Relaxed structures: TiTa3Al2C2

In TiTa3Al2C2, one C atom in 8 (next to 6 Ta) was replaced by B, N or Ge. All runs used one cell of 32 atoms, in which the atoms and the lattice relaxed.

B substituting for C (next to 6 Ta) in TiTa3Al2C2 (P3m1), 1 in 8, relaxed in r2SCAN (VASP):
{"group": "P3m1", "cell": {"a": 6.154, "c": 13.902}, "sites": [["Al", "1b", "1/3", "2/3", 0.2515], ["Al", "1c", "2/3", "1/3", 0.7468], ["Al", "3d", 0.1674, 0.3348, 0.7474], ["Al", "3d", 0.3346, 0.1673, 0.2512], ["B", "1a", 0, 0, 0.9995], ["C", "1a", 0, 0, 0.5039], ["C", "3d", 0, 0.5, 0.9995], ["C", "3d", 0.5, 0, 0.5038], ["Ta", "1b", "1/3", "2/3", 0.9094], ["Ta", "1c", "2/3", "1/3", 0.09], ["Ta", "1c", "2/3", "1/3", 0.4125], ["Ta", "3d", 0.1666, 0.3332, 0.4122], ["Ta", "3d", 0.1678, 0.3357, 0.0913], ["Ta", "3d", 0.3358, 0.1679, 0.9081], ["Ti", "1b", "1/3", "2/3", 0.5862], ["Ti", "3d", 0.3333, 0.1667, 0.5865]]}

B substituting for C (next to 6 Ta) in TiTa3Al2C2 (P3m1), 1 in 8, relaxed in PBEsol (VASP):
{"group": "P3m1", "cell": {"a": 6.128, "c": 13.842}, "sites": [["Al", "1b", "1/3", "2/3", 0.2518], ["Al", "1c", "2/3", "1/3", 0.7462], ["Al", "3d", 0.1673, 0.3347, 0.747], ["Al", "3d", 0.3345, 0.1672, 0.2513], ["B", "1a", 0, 0, 0.9994], ["C", "1a", 0, 0, 0.5042], ["C", "3d", 0, 0.5, 0.9994], ["C", "3d", 0.5, 0, 0.5042], ["Ta", "1b", "1/3", "2/3", 0.9095], ["Ta", "1c", "2/3", "1/3", 0.0897], ["Ta", "1c", "2/3", "1/3", 0.4131], ["Ta", "3d", 0.1666, 0.3332, 0.4129], ["Ta", "3d", 0.1681, 0.3362, 0.091], ["Ta", "3d", 0.3363, 0.1682, 0.9081], ["Ti", "1b", "1/3", "2/3", 0.5859], ["Ti", "3d", 0.3333, 0.1667, 0.5861]]}

N substituting for C (next to 6 Ta) in TiTa3Al2C2 (P3m1), 1 in 8, relaxed in r2SCAN (VASP):
{"group": "P3m1", "cell": {"a": 6.123, "c": 13.91}, "sites": [["Al", "1b", "1/3", "2/3", 0.2508], ["Al", "1c", "2/3", "1/3", 0.7477], ["Al", "3d", 0.1663, 0.3326, 0.7475], ["Al", "3d", 0.3327, 0.1664, 0.2509], ["C", "1a", 0, 0, 0.5038], ["C", "3d", 0.5, 0, 0.9996], ["C", "3d", 0.5, 0, 0.5038], ["N", "1a", 0, 0, 0.9995], ["Ta", "1b", "1/3", "2/3", 0.9091], ["Ta", "1c", "2/3", "1/3", 0.0904], ["Ta", "1c", "2/3", "1/3", 0.4117], ["Ta", "3d", 0.1667, 0.3334, 0.4119], ["Ta", "3d", 0.1672, 0.3343, 0.0904], ["Ta", "3d", 0.3342, 0.1671, 0.9091], ["Ti", "1b", "1/3", "2/3", 0.587], ["Ti", "3d", 0.3333, 0.1667, 0.5867]]}

N substituting for C (next to 6 Ta) in TiTa3Al2C2 (P3m1), 1 in 8, relaxed in PBEsol (VASP):
{"group": "P3m1", "cell": {"a": 6.101, "c": 13.838}, "sites": [["Al", "1b", "1/3", "2/3", 0.2507], ["Al", "1c", "2/3", "1/3", 0.7474], ["Al", "3d", 0.1663, 0.3327, 0.7471], ["Al", "3d", 0.3328, 0.1664, 0.2509], ["C", "1a", 0, 0, 0.5041], ["C", "3d", 0.5, 0, 0.9995], ["C", "3d", 0.5, 0, 0.5042], ["N", "1a", 0, 0, 0.9994], ["Ta", "1b", "1/3", "2/3", 0.9093], ["Ta", "1c", "2/3", "1/3", 0.09], ["Ta", "1c", "2/3", "1/3", 0.4123], ["Ta", "3d", 0.1667, 0.3334, 0.4125], ["Ta", "3d", 0.1669, 0.3339, 0.0898], ["Ta", "3d", 0.3337, 0.1669, 0.9095], ["Ti", "1b", "1/3", "2/3", 0.5867], ["Ti", "3d", 0.3334, 0.1667, 0.5865]]}

Ge substituting for C (next to 6 Ta) in TiTa3Al2C2 (P3m1), 1 in 8, relaxed in r2SCAN (VASP):
{"group": "P3m1", "cell": {"a": 6.228, "c": 13.98}, "sites": [["Al", "1b", "1/3", "2/3", 0.2579], ["Al", "1c", "2/3", "1/3", 0.7399], ["Al", "3d", 0.1708, 0.3415, 0.7455], ["Al", "3d", 0.3414, 0.1707, 0.2534], ["C", "1a", 0, 0, 0.5035], ["C", "3d", 0.0003, 0.5001, 0.5032], ["C", "3d", 0.0004, 0.5002, 0], ["Ge", "1a", 0, 0, 0.9994], ["Ta", "1b", "1/3", "2/3", 0.9118], ["Ta", "1c", "2/3", "1/3", 0.088], ["Ta", "1c", "2/3", "1/3", 0.4141], ["Ta", "3d", 0.1662, 0.3323, 0.4131], ["Ta", "3d", 0.1782, 0.3564, 0.0993], ["Ta", "3d", 0.3578, 0.1789, 0.9006], ["Ti", "1b", "1/3", "2/3", 0.5844], ["Ti", "3d", 0.3327, 0.1663, 0.5853]]}

Ge substituting for C (next to 6 Ta) in TiTa3Al2C2 (P3m1), 1 in 8, relaxed in PBEsol (VASP):
{"group": "P3m1", "cell": {"a": 6.202, "c": 13.917}, "sites": [["Al", "1b", "1/3", "2/3", 0.2583], ["Al", "1c", "2/3", "1/3", 0.7392], ["Al", "3d", 0.1702, 0.3404, 0.7451], ["Al", "3d", 0.3403, 0.1701, 0.2534], ["C", "1a", 0, 0, 0.5038], ["C", "3d", 0.0002, 0.5001, 0.5036], ["C", "3d", 0.0003, 0.5001, 0.9998], ["Ge", "1a", 0, 0, 0.9992], ["Ta", "1b", "1/3", "2/3", 0.9119], ["Ta", "1c", "2/3", "1/3", 0.0877], ["Ta", "1c", "2/3", "1/3", 0.4147], ["Ta", "3d", 0.1662, 0.3324, 0.4139], ["Ta", "3d", 0.1786, 0.3572, 0.099], ["Ta", "3d", 0.3585, 0.1793, 0.9006], ["Ti", "1b", "1/3", "2/3", 0.5841], ["Ti", "3d", 0.3326, 0.1663, 0.5849]]}
